Relaxed structures: Nb2NiAl3

One point defect at a time was put into Nb2NiAl3: Al vacancy; Al-on-Ni antisite; Al-on-Nb antisite. The perfect cell has 36 atoms. Its lattice was held, and the atoms relaxed.

A neutral Al vacancy in Nb2NiAl3 (P63/mmc), 36-atom cell, relaxed in r2SCAN:
{"group": "C2", "cell": {"a": 15.378, "b": 8.879, "c": 9.329, "beta": 123.33}, "sites": [["Al", "2a", 0, 0.9154, 0], ["Al", "4c", 0.0816, 0.9845, 0.4998], ["Al", "4c", 0.0823, 0.5149, 0.4999], ["Al", "4c", 0.0831, 0.6673, 0.0007], ["Al", "4c", 0.0834, "1/6", 0.9993], ["Al", "4c", 0.1632, 0.2512, 0.5003], ["Al", "4c", 0.1657, 0.4156, 0.9979], ["Al", "4c", 0.2484, 0.1665, 0.9989], ["Al", "4c", 0.2497, 0.4994, 0.5], ["Nb", "4c", 0.0595, 0.2507, 0.6789], ["Nb", "4c", 0.0603, 0.4171, 0.181], ["Nb", "4c", 0.107, 0.9138, 0.8199], ["Nb", "4c", 0.1092, 0.7498, 0.318], ["Nb", "4c", 0.2269, 0.9175, 0.18], ["Nb", "4c", 0.2308, 0.7499, 0.6825], ["Ni", "4c", 0.0824, 0.0824, 0.2505], ["Ni", "4c", 0.0841, 0.5877, 0.7525], ["Ni", "4c", 0.2486, 0.0818, 0.7496]]}

A neutral Al vacancy in Nb2NiAl3 (P63/mmc), 36-atom cell, relaxed in PBEsol:
{"group": "C2", "cell": {"a": 15.345, "b": 8.859, "c": 9.269, "beta": 123.49}, "sites": [["Al", "2a", 0, 0.9152, 0], ["Al", "4c", 0.0813, 0.9817, 0.4998], ["Al", "4c", 0.0825, 0.5153, 0.5], ["Al", "4c", 0.0831, 0.6677, 0.001], ["Al", "4c", 0.0836, 0.1671, 0.9995], ["Al", "4c", 0.163, 0.2511, 0.5005], ["Al", "4c", 0.1652, 0.4157, 0.9967], ["Al", "4c", 0.2482, 0.1671, 0.9988], ["Al", "4c", 0.2496, 0.4989, 0.5], ["Nb", "4c", 0.0591, 0.2504, 0.678], ["Nb", "4c", 0.0601, 0.4172, 0.1802], ["Nb", "4c", 0.1075, 0.9143, 0.8214], ["Nb", "4c", 0.1094, 0.7495, 0.3188], ["Nb", "4c", 0.2267, 0.9176, 0.1795], ["Nb", "4c", 0.2306, 0.7497, 0.6818], ["Ni", "4c", 0.0822, 0.0823, 0.2507], ["Ni", "4c", 0.0839, 0.5898, 0.7517], ["Ni", "4c", 0.2484, 0.0813, 0.7496]]}

A neutral Al-on-Ni antisite in Nb2NiAl3 (P63/mmc), 36-atom cell, relaxed in r2SCAN:
{"group": "R-3", "cell": {"a": 8.879, "c": 23.385}, "sites": [["Al", "3a", 0, 0, 0], ["Al", "18f", 0.0005, 0.8291, 0.9112], ["Al", "18f", 0.0011, 0.8334, 0.2506], ["Al", "18f", 0.0012, 0.1675, 0.4164], ["Nb", "18f", 0.0002, 0.668, 0.0229], ["Nb", "18f", 0.001, 0.3356, 0.1903], ["Ni", "3b", 0, 0, 0.5], ["Ni", "6c", 0, 0, 0.1684], ["Ni", "6c", 0, 0, 0.3334]]}

A neutral Al-on-Ni antisite in Nb2NiAl3 (P63/mmc), 36-atom cell, relaxed in PBEsol:
{"group": "R-3", "cell": {"a": 8.859, "c": 23.19}, "sites": [["Al", "3a", 0, 0, 0], ["Al", "18f", 0.0006, 0.8287, 0.911], ["Al", "18f", 0.0011, 0.8331, 0.2506], ["Al", "18f", 0.0013, 0.1679, 0.4164], ["Nb", "18f", 0.0002, 0.6679, 0.023], ["Nb", "18f", 0.001, 0.3357, 0.1905], ["Ni", "3b", 0, 0, 0.5], ["Ni", "6c", 0, 0, 0.1685], ["Ni", "6c", 0, 0, 0.3335]]}

A neutral Al-on-Nb antisite in Nb2NiAl3 (P63/mmc), 36-atom cell, relaxed in r2SCAN:
{"group": "R3", "cell": {"a": 8.879, "c": 23.385}, "sites": [["Al", "3a", 0, 0, 0.3127], ["Al", "9b", 0.0002, 0.8326, 0.4188], ["Al", "9b", 0.0005, 0.8345, 0.7497], ["Al", "9b", 0.0036, 0.5001, 0.5827], ["Al", "9b", 0.1656, 0.1648, 0.0831], ["Al", "9b", 0.1666, 0.3337, 0.5836], ["Al", "9b", 0.1669, 0.3365, 0.2492], ["Nb", "3a", 0, 0, 0.1887], ["Nb", "3a", 0, 0, 0.5224], ["Nb", "3a", 0, 0, 0.6431], ["Nb", "3a", 0, 0, 0.8555], ["Nb", "3a", 0, 0, 0.9765], ["Nb", "9b", 0, 0.3335, 0.4761], ["Nb", "9b", 0.0003, 0.333, 0.6895], ["Ni", "9b", 0.0028, 0.668, 0.834], ["Ni", "9b", 0.0041, 0.6667, 0.0003]]}

A neutral Al-on-Nb antisite in Nb2NiAl3 (P63/mmc), 36-atom cell, relaxed in PBEsol:
{"group": "R3", "cell": {"a": 8.859, "c": 23.19}, "sites": [["Al", "3a", 0, 0, 0.3129], ["Al", "9b", 0.0002, 0.8328, 0.4186], ["Al", "9b", 0.0007, 0.835, 0.7498], ["Al", "9b", 0.0034, 0.4999, 0.5828], ["Al", "9b", 0.1652, 0.1643, 0.0832], ["Al", "9b", 0.166, 0.3336, 0.5834], ["Al", "9b", 0.1668, 0.3364, 0.2493], ["Nb", "3a", 0, 0, 0.189], ["Nb", "3a", 0, 0, 0.5225], ["Nb", "3a", 0, 0, 0.6429], ["Nb", "3a", 0, 0, 0.8557], ["Nb", "3a", 0, 0, 0.9762], ["Nb", "9b", 0, 0.3334, 0.1425], ["Nb", "9b", 0.0002, 0.3329, 0.6898], ["Ni", "9b", 0.0012, 0.6669, 0.0003], ["Ni", "9b", 0.0029, 0.6682, 0.8339]]}
